Relaxed structures: Nb3Si

In Nb3Si, a fraction x of the Nb atoms was replaced by Ta. Every composition used one cell of 8 atoms with 6 of these sites, and the atoms and the lattice relaxed.

Nb3Si (Pm-3n), relaxed in AM05 (VASP):
{"group": "Pm-3n", "cell": {"a": 5.05}, "sites": [["Nb", "6c", 0, 0.5, 0.25], ["Si", "2a", 0, 0, 0]]}

Nb3Si (Pm-3n), relaxed in TM (VASP):
{"group": "Pm-3n", "cell": {"a": 5.078}, "sites": [["Nb", "6c", 0, 0.5, 0.25], ["Si", "2a", 0, 0, 0]]}

Nb3Si (Pm-3n), relaxed in r2SCAN+D3(BJ)-ATM+SOC (our DFT code):
{"group": "Pm-3n", "cell": {"a": 5.081}, "sites": [["Nb", "6c", 0, 0.5, 0.25], ["Si", "2a", 0, 0, 0]]}

Nb3Si (Pm-3n), relaxed in optB88-vdW (CP2K):
{"group": "Pm-3n", "cell": {"a": 5.134}, "sites": [["Nb", "6c", 0, 0.5, 0.25], ["Si", "2a", 0, 0, 0]]}

TaNb5Si2 (P-4m2), relaxed in PBEsol (our DFT code):
{"group": "P-4m2", "cell": {"a": 5.048, "c": 5.093}, "sites": [["Nb", "1d", 0, 0, 0.5], ["Nb", "4k", 0.2481, 0.5, 0.7507], ["Si", "2g", 0, 0.5, 0.2503], ["Ta", "1a", 0, 0, 0]]}

TaNb5Si2 (P-4m2), relaxed in AM05 (VASP):
{"group": "P-4m2", "cell": {"a": 5.037, "c": 5.084}, "sites": [["Nb", "1d", 0, 0, 0.5], ["Nb", "4k", 0.2479, 0.5, 0.7508], ["Si", "2g", 0, 0.5, 0.2505], ["Ta", "1a", 0, 0, 0]]}

TaNb5Si2 (P-4m2), relaxed in r2SCAN+D3(BJ)-ATM+SOC (our DFT code):
{"group": "P-4m2", "cell": {"a": 5.058, "c": 5.133}, "sites": [["Nb", "1d", 0, 0, 0.5], ["Nb", "4k", 0.2457, 0.5, 0.7505], ["Si", "2g", 0, 0.5, 0.2496], ["Ta", "1a", 0, 0, 0]]}

TaNb5Si2 (P-4m2), relaxed in HSE06 (our DFT code):
{"group": "P-4m2", "cell": {"a": 5.04, "c": 5.177}, "sites": [["Nb", "1d", 0, 0, 0.5], ["Nb", "4k", 0.2407, 0.5, 0.7497], ["Si", "2g", 0, 0.5, 0.2491], ["Ta", "1a", 0, 0, 0]]}

Ta2NbSi (Ama2), relaxed in AM05 (VASP):
{"group": "Ama2", "cell": {"a": 5.092, "b": 7.134, "c": 7.134}, "sites": [["Nb", "4b", 0.25, 0.3737, 0.3744], ["Si", "4b", 0.25, 0.2494, 0.7499], ["Ta", "4a", 0, 0, 0.4993], ["Ta", "4b", 0.25, 0.1258, 0.1264]]}

Ta2NbSi (Ama2), relaxed in TM (VASP):
{"group": "Ama2", "cell": {"a": 5.117, "b": 7.165, "c": 7.166}, "sites": [["Nb", "4b", 0.25, 0.3739, 0.3743], ["Si", "4b", 0.25, 0.2498, 0.7499], ["Ta", "4a", 0, 0, 0.4994], ["Ta", "4b", 0.25, 0.1259, 0.1264]]}

Ta2NbSi (Ama2), relaxed in r2SCAN+D3(BJ)-ATM+SOC (our DFT code):
{"group": "Ama2", "cell": {"a": 5.129, "b": 7.155, "c": 7.157}, "sites": [["Nb", "4b", 0.25, 0.3734, 0.3737], ["Si", "4b", 0.25, 0.2502, 0.7499], ["Ta", "4a", 0, 0, 0.4994], ["Ta", "4b", 0.25, 0.1263, 0.127]]}

Ta2NbSi (Ama2), relaxed in HSE06 (our DFT code):
{"group": "Ama2", "cell": {"a": 5.163, "b": 7.16, "c": 7.164}, "sites": [["Nb", "4b", 0.25, 0.3723, 0.3727], ["Si", "4b", 0.25, 0.2503, 0.75], ["Ta", "4a", 0, 0, 0.5], ["Ta", "4b", 0.25, 0.1276, 0.1274]]}

Ta2NbSi (Ama2), relaxed in HSE12s (our DFT code):
{"group": "Ama2", "cell": {"a": 5.159, "b": 7.159, "c": 7.162}, "sites": [["Nb", "4b", 0.25, 0.3726, 0.3727], ["Si", "4b", 0.25, 0.2504, 0.75], ["Ta", "4a", 0, 0, 0.5], ["Ta", "4b", 0.25, 0.1274, 0.1273]]}

Ta2NbSi (Ama2), relaxed in optB88-vdW (CP2K):
{"group": "Ama2", "cell": {"a": 5.157, "b": 7.226, "c": 7.228}, "sites": [["Nb", "4b", 0.25, 0.3739, 0.3745], ["Si", "4b", 0.25, 0.2504, 0.7499], ["Ta", "4a", 0, 0, 0.4993], ["Ta", "4b", 0.25, 0.1256, 0.1263]]}

Ta5NbSi2 (P-4m2), relaxed in PBEsol (our DFT code):
{"group": "P-4m2", "cell": {"a": 5.087, "c": 5.038}, "sites": [["Nb", "1b", 0.5, 0.5, 0], ["Si", "2g", 0, 0.5, 0.2495], ["Ta", "1c", 0.5, 0.5, 0.5], ["Ta", "4j", 0, 0.2485, 0.7494]]}

Ta5NbSi2 (P-4m2), relaxed in AM05 (VASP):
{"group": "P-4m2", "cell": {"a": 5.08, "c": 5.03}, "sites": [["Nb", "1b", 0.5, 0.5, 0], ["Si", "2g", 0, 0.5, 0.2494], ["Ta", "1c", 0.5, 0.5, 0.5], ["Ta", "4j", 0, 0.2484, 0.7494]]}

Ta5NbSi2 (P-4m2), relaxed in r2SCAN+D3(BJ)-ATM+SOC (our DFT code):
{"group": "P-4m2", "cell": {"a": 5.106, "c": 5.037}, "sites": [["Nb", "1b", 0.5, 0.5, 0], ["Si", "2g", 0, 0.5, 0.2501], ["Ta", "1c", 0.5, 0.5, 0.5], ["Ta", "4j", 0, 0.2478, 0.7495]]}

Ta5NbSi2 (P-4m2), relaxed in HSE06 (our DFT code):
{"group": "P-4m2", "cell": {"a": 5.129, "c": 5.042}, "sites": [["Nb", "1b", 0.5, 0.5, 0], ["Si", "2g", 0, 0.5, 0.2501], ["Ta", "1c", 0.5, 0.5, 0.5], ["Ta", "4j", 0, 0.2462, 0.7498]]}

Ta3Si (Pm-3n), relaxed in AM05 (VASP):
{"group": "Pm-3n", "cell": {"a": 5.065}, "sites": [["Si", "2a", 0, 0, 0], ["Ta", "6c", 0, 0.5, 0.25]]}

Ta3Si (Pm-3n), relaxed in TM (VASP):
{"group": "Pm-3n", "cell": {"a": 5.086}, "sites": [["Si", "2a", 0, 0, 0], ["Ta", "6c", 0, 0.5, 0.25]]}

Ta3Si (Pm-3n), relaxed in r2SCAN+D3(BJ)-ATM+SOC (our DFT code):
{"group": "Pm-3n", "cell": {"a": 5.082}, "sites": [["Si", "2a", 0, 0, 0], ["Ta", "6c", 0, 0.5, 0.25]]}

Ta3Si (Pm-3n), relaxed in optB88-vdW (CP2K):
{"group": "Pm-3n", "cell": {"a": 5.122}, "sites": [["Si", "2a", 0, 0, 0], ["Ta", "6c", 0, 0.5, 0.25]]}
